Relaxed structures: GeSi7

One point defect at a time was put into GeSi7: Si vacancy (site 3 of 7); Xe interstitial. The perfect cell has 32 atoms. Its lattice was held, and the atoms relaxed.

A neutral Si vacancy (site 3 of 7) in GeSi7 (P3m1), 32-atom cell, relaxed in r2SCAN (VASP) (doubtful: the cell, or its vacuum, may be too small for this result):
{"group": "P3m1", "cell": {"a": 7.705, "c": 12.665}, "sites": [["Ge", "1a", 0, 0, 0.5597], ["Ge", "3d", 0.0072, 0.5036, 0.6049], ["Si", "1a", 0, 0, 0.1054], ["Si", "1a", 0, 0, 0.9168], ["Si", "1b", "1/3", "2/3", 0.1518], ["Si", "1b", "1/3", "2/3", 0.3384], ["Si", "1c", "2/3", "1/3", 0.6587], ["Si", "1c", "2/3", "1/3", 0.8455], ["Si", "3d", 0.001, 0.5005, 0.0885], ["Si", "3d", 0.0017, 0.5008, 0.9041], ["Si", "3d", 0.0153, 0.5076, 0.4173], ["Si", "3d", 0.1552, 0.3104, 0.6587], ["Si", "3d", 0.164, 0.3279, 0.8459], ["Si", "3d", 0.3416, 0.1708, 0.1541], ["Si", "3d", 0.4317, 0.2158, 0.3329]]}

A neutral Xe interstitial in GeSi7 (P3m1), 32-atom cell, relaxed in r2SCAN (VASP):
33
Lattice="3.8526 -6.6728 0 -7.7051 0 0 0 0 -12.6655" pbc="T T T"
Si -5.693 -3.434 -11.524
Si -1.772 -3.395 -11.537
Si -3.544 -0.209 -11.347
Si -7.16 -0.11 -11.341
Si 0.115 -4.589 -10.745
Si -3.697 -4.507 -10.74
Si -1.522 -1.197 -10.712
Si -5.424 -1.332 -10.483
Si -3.824 -4.456 -8.369
Si -0.006 -4.511 -8.379
Si -1.869 -1.134 -8.399
Si -5.786 -1.209 -8.213
Ge -1.901 -3.328 -7.554
Ge -3.847 -0.065 -7.565
Ge 3.826 -6.666 -7.493
Ge 1.914 -3.436 -7.49
Si -0.246 -6.667 -5.213
Si -2.01 -3.241 -5.176
Si 3.566 -6.59 -5.101
Si 1.799 -3.336 -5.124
Si -2.185 -5.466 -4.533
Si -3.975 -2.209 -4.385
Si -0.078 -2.131 -4.365
Si 1.555 -5.52 -4.324
Si 0.408 -5.189 -2.272
Si -1.912 -5.134 -2.29
Si -4.003 -2.427 -2.037
Si 0.05 -1.928 -2.016
Si 1.613 -3.371 -1.239
Si -1.918 -3.092 -1.211
Xe 2.696 -5.983 -0.94
Si -4.046 -0.387 -0.945
Si -6.311 -0.282 -0.906

A neutral Xe interstitial in GeSi7 (P3m1), 32-atom cell, relaxed in PBEsol (GPAW):
33
Lattice="3.858 -6.6823 0 -7.716 0 0 0 0 -12.6733" pbc="T T T"
Si -5.697 -3.42 -11.543
Si -1.77 -3.401 -11.547
Si -3.537 -0.21 -11.37
Si -7.159 -0.11 -11.335
Si 0.125 -4.598 -10.772
Si -3.705 -4.506 -10.76
Si -1.508 -1.201 -10.726
Si -5.407 -1.333 -10.479
Si -3.825 -4.454 -8.389
Si -0.005 -4.523 -8.404
Si -1.879 -1.137 -8.415
Si -5.807 -1.21 -8.209
Ge -1.894 -3.336 -7.558
Ge -3.854 -0.067 -7.57
Ge 3.822 -6.665 -7.5
Ge 1.916 -3.451 -7.498
Si -1.994 -3.266 -5.168
Si -4.081 0 -5.203
Si 3.583 -6.619 -5.099
Si 1.823 -3.363 -5.123
Si -2.17 -5.498 -4.527
Si -3.963 -2.224 -4.398
Si -0.059 -2.158 -4.374
Si 1.587 -5.543 -4.3
Si 0.393 -5.151 -2.287
Si -1.958 -5.144 -2.269
Si -4.03 -2.443 -2.056
Si -0.001 -1.895 -2.034
Si 1.593 -3.338 -1.243
Si -1.936 -3.083 -1.208
Si -4.049 -0.378 -0.978
Xe 2.661 -5.964 -0.854
Si -6.336 -0.309 -0.895
